Monoclinic BaSnSb2O8 from first principles

This crystal was modelled from SrSnP2O8 (C2/m) by replacing P by Sb, then replacing Sr by Ba.

How was it computed?
We optimised the atoms and lattice with plane-wave r2SCAN in VASP, keeping the symmetry. We then ran G0W0@r2SCAN (VASP) on the result. For comparison we relaxed it with PBEsol (VASP).

Computing times, on virtual CPUs of a shared Intel Xeon server
Method | k-points | One run
r2SCAN (VASP) | 6×6×4 | not given
r2SCAN (GPAW) | 6×6×4 | 9.4 min on 8 CPUs
PBEsol (VASP) | 6×6×4 | not given
rSCAN (VASP) | 6×6×4 | not given
mTASK (VASP) | 6×6×4 | not given
B3PW91 (VASP) | 3×3×2 | not given
HSE06 (VASP) | 3×3×2 | not given
G0W0@r2SCAN (VASP) | 3×3×2 | not given
One run is the wall time to compute the 12-atom cell from scratch, at fixed geometry with those k-points, plus any analysis of its bands, orbitals and charges, which differs between methods.

The G0W0@r2SCAN gap is rough, as its basis and k-mesh aren't fully converged. Spin-orbit coupling is left out of the properties listed below, though the crystal holds Sb.

Where are the atoms?
The crystal is monoclinic (C2/m). Its primitive cell in extended XYZ format, in Å:
12
Lattice="4.2138 -2.9319 -0.024 4.2138 2.9319 -0.024 -0.5291 0 8.0162" pbc="T T T"
O 1.754 0 4.092
O 6.145 0 3.876
O 2.119 0 7.392
O 5.779 0 0.576
O 4.015 -1.553 2.434
O 3.883 1.553 5.534
O 3.883 -1.553 5.534
O 4.015 1.553 2.434
Sb 2.791 0 5.663
Sb 5.107 0 2.305
Ba 0 0 0
Sn -0.265 0 4.008

What does the calculation predict?
Band gap (eV): r2SCAN gives 2.46, G0W0@r2SCAN gives 4.18, PBEsol gives 1.75
Formation energy (eV/atom): r2SCAN gives −1.815, PBEsol gives −1.682
Volume per atom (Å³): r2SCAN gives 16.50, PBEsol gives 16.34
Harmonic-mean electron mass (m_e): r2SCAN gives 0.413, PBEsol gives 0.384

In r2SCAN the gap is indirect; the valence edge is mainly O p; the conduction edge is mainly O p, Sb s and O s.

What is known of its stability?
At 0 K, the machine-learned potential MACE-MPA-0 finds it unstable, with imaginary vibration at the zone centre (down to 32i cm⁻¹).